Relaxed structures: ScCo6InN2

In ScCo6InN2, every Sc atom was replaced by Al, Ga or Bi. Each began in the structure of ScCo6InN2, and the atoms and the lattice relaxed within its symmetry.

AlCo6InN2 (P4/mmm), held on the lattice of ScCo6InN2, spin-polarized, relaxed in PBEsol (VASP):
{"group": "P4/mmm", "cell": {"a": 3.784, "c": 7.583}, "sites": [["Al", "1b", 0, 0, 0.5], ["Co", "1c", 0.5, 0.5, 0], ["Co", "1d", 0.5, 0.5, 0.5], ["Co", "4i", 0, 0.5, 0.2655], ["In", "1a", 0, 0, 0], ["N", "2h", 0.5, 0.5, 0.2508]]}
